Relaxed structures: MnFeAl

In MnFeAl, every Mn atom was replaced by Ti, Cr, Co or Re. Each began in the structure of MnFeAl, and the atoms and the lattice relaxed within its symmetry.

CoFeAl (I4mm), spin-polarized, relaxed in PBEsol (VASP):
{"group": "I4mm", "cell": {"a": 2.793, "c": 8.758}, "sites": [["Al", "2a", 0, 0, 0.3268], ["Co", "2a", 0, 0, 0.9955], ["Fe", "2a", 0, 0, 0.6503]]}

ReFeAl (I4mm), held on the lattice of MnFeAl, relaxed in PBEsol (VASP):
{"group": "I4mm", "cell": {"a": 2.653, "c": 9.495}, "sites": [["Al", "2a", 0, 0, 0.3112], ["Fe", "2a", 0, 0, 0.6625], ["Re", "2a", 0, 0, 0.9989]]}
